Relaxed structures: RhPtPd2Ga2

Films of RhPtPd2Ga2 with (110) faces were cut to different thicknesses. Each has the bulk's composition, and bare surfaces. Indices refer to the conventional cell of the ordered crystal (Pmc21). The in-plane lattice was held at the bulk's, and all atoms relaxed.

RhPtPd2Ga2 (Pmc21), relaxed in PBEsol:
{"group": "Pmc2_1", "cell": {"a": 4.056, "b": 7.709, "c": 5.453}, "sites": [["Ga", "2a", 0, 0.3482, 0.1585], ["Ga", "2b", 0.5, 0.1436, 0.7691], ["Pd", "2a", 0, 0.3197, 0.632], ["Pd", "2b", 0.5, 0.4632, 0.9281], ["Pt", "2b", 0.5, 0.1819, 0.3012], ["Rh", "2a", 0, 0.0346, 0.002]]}

The (110) surface of RhPtPd2Ga2 (Pmc21), 3.6 Å film, relaxed in r2SCAN:
12
Lattice="5.5113 0 0 0 8.7358 0 0 0 15.5586" pbc="T T F"
Ga 3.292 4.426 6.52
Ga 4.521 0.096 6.623
Pd 0.793 4.099 6.702
Pt 1.608 8.529 6.888
Pd 4.96 6.415 7.423
Rh 2.962 2.04 7.462
Rh 0.206 1.748 8.096
Pd 2.204 6.108 8.136
Pt 4.364 3.995 8.671
Ga 1.766 3.692 8.936
Pd 3.549 8.424 8.856
Ga 0.537 8.098 9.039

The (110) surface of RhPtPd2Ga2 (Pmc21), 3.6 Å film, relaxed in PBEsol:
12
Lattice="5.4528 0 0 0 8.7113 0 0 0 15.5586" pbc="T T F"
Ga 3.289 4.403 6.502
Ga 4.444 0.078 6.614
Pd 0.772 4.086 6.709
Pt 1.593 8.495 6.886
Rh 2.91 2.033 7.473
Pd 4.938 6.401 7.46
Rh 0.184 1.744 8.086
Pd 2.211 6.088 8.098
Pt 4.319 3.994 8.673
Pd 3.498 8.403 8.85
Ga 1.717 3.699 8.945
Ga 0.562 8.086 9.057

The (110) surface of RhPtPd2Ga2 (Pmc21), 7.2 Å film, relaxed in r2SCAN:
24
Lattice="5.5113 0 0 0 8.7358 0 0 0 19.1483" pbc="T T F"
Ga 3.614 4.098 6.601
Ga 4.155 8.711 6.644
Pd 0.778 4.049 6.737
Pt 1.611 8.497 6.786
Pd 5.181 6.539 7.474
Rh 2.747 2.063 7.629
Pd 2.477 6.045 7.736
Rh 5.454 1.677 7.909
Pt 4.45 4.127 8.938
Ga 1.518 3.798 9.053
Ga 0.771 8.268 9.06
Pd 3.518 8.412 9.072
Ga 4.274 1.885 10.096
Pd 0.762 6.006 10.077
Ga 3.527 6.15 10.089
Pt 1.694 1.555 10.21
Rh 2.699 4.006 11.239
Pd 5.233 8.373 11.412
Rh 5.503 3.619 11.519
Pd 2.426 7.878 11.674
Pd 3.533 1.633 12.411
Pt 4.367 5.921 12.362
Ga 0.858 1.584 12.547
Ga 1.399 5.707 12.504

The (110) surface of RhPtPd2Ga2 (Pmc21), 7.2 Å film, relaxed in PBEsol:
24
Lattice="5.4528 0 0 0 8.7113 0 0 0 19.1483" pbc="T T F"
Ga 3.566 4.103 6.602
Ga 4.139 8.669 6.635
Pd 0.778 4.038 6.755
Pt 1.569 8.47 6.802
Pd 5.121 6.487 7.507
Rh 2.714 2.044 7.626
Pd 2.431 6.05 7.743
Rh 5.407 1.688 7.902
Pt 4.396 4.106 8.945
Ga 1.531 3.801 9.053
Ga 0.763 8.227 9.081
Pd 3.476 8.406 9.051
Ga 4.258 1.866 10.096
Pd 0.749 5.972 10.097
Ga 3.489 6.151 10.067
Pt 1.669 1.56 10.203
Rh 2.68 3.978 11.246
Pd 5.157 8.328 11.405
Rh 5.441 3.622 11.522
Pd 2.394 7.891 11.642
Pt 4.295 5.908 12.347
Pd 3.505 1.628 12.393
Ga 0.839 1.564 12.546
Ga 1.412 5.709 12.514

The (110) surface of RhPtPd2Ga2 (Pmc21), 10.8 Å film, relaxed in r2SCAN:
36
Lattice="5.5113 0 0 0 8.7358 0 0 0 22.738" pbc="T T F"
Ga 4.196 0.003 6.592
Ga 3.62 4.093 6.59
Pd 0.767 4.042 6.736
Pt 1.622 8.513 6.735
Pd 5.172 6.54 7.486
Rh 2.726 2.073 7.634
Pd 2.446 6.025 7.773
Rh 5.455 1.675 7.908
Pt 4.47 4.127 8.921
Ga 0.829 8.239 9.011
Pd 3.466 8.424 8.976
Ga 1.526 3.818 9.067
Ga 4.182 1.902 10.092
Ga 3.624 6.164 10.09
Pt 1.647 1.58 10.24
Pd 0.755 5.992 10.173
Rh 2.783 4.039 11.215
Pd 5.125 8.439 11.212
Rh 0.027 3.538 11.523
Pd 2.369 7.873 11.526
Pt 4.402 5.996 12.498
Ga 0.869 1.412 12.648
Pd 3.511 1.584 12.565
Ga 1.426 5.674 12.646
Ga 4.282 3.758 13.671
Ga 3.585 8.073 13.727
Pt 1.714 3.449 13.817
Pd 0.711 7.888 13.762
Rh 2.7 5.901 14.83
Pd 5.201 1.552 14.965
Rh 5.482 5.503 15.104
Pd 2.416 1.037 15.252
Pd 3.523 3.535 16.002
Pt 4.378 7.799 16.003
Ga 0.864 3.484 16.148
Ga 1.44 7.573 16.146

The (110) surface of RhPtPd2Ga2 (Pmc21), 10.8 Å film, relaxed in PBEsol:
36
Lattice="5.4528 0 0 0 8.7113 0 0 0 22.738" pbc="T T F"
Ga 3.563 4.106 6.595
Ga 4.179 8.695 6.596
Pd 0.77 4.036 6.76
Pt 1.586 8.489 6.758
Pd 5.109 6.488 7.516
Rh 2.699 2.056 7.64
Pd 2.403 6.038 7.782
Rh 5.407 1.688 7.911
Pt 4.417 4.11 8.93
Ga 0.807 8.203 9.033
Pd 3.435 8.412 8.975
Ga 1.538 3.818 9.07
Ga 4.161 1.883 10.101
Ga 3.575 6.156 10.086
Pt 1.619 1.579 10.239
Pd 0.745 5.965 10.187
Rh 2.761 4.015 11.224
Pd 5.061 8.397 11.229
Rh 0.035 3.54 11.514
Pd 2.335 7.87 11.509
Pt 4.346 5.976 12.499
Pd 3.471 1.59 12.551
Ga 1.434 5.672 12.637
Ga 0.848 1.399 12.652
Ga 4.265 3.737 13.668
Ga 3.533 8.063 13.705
Pt 1.69 3.445 13.808
Pd 0.708 7.854 13.763
Rh 2.681 5.867 14.827
Pd 5.129 1.517 14.956
Rh 5.425 5.499 15.098
Pd 2.383 1.067 15.222
Pd 3.496 3.519 15.978
Pt 4.313 7.777 15.98
Ga 0.836 3.449 16.143
Ga 1.452 7.572 16.142
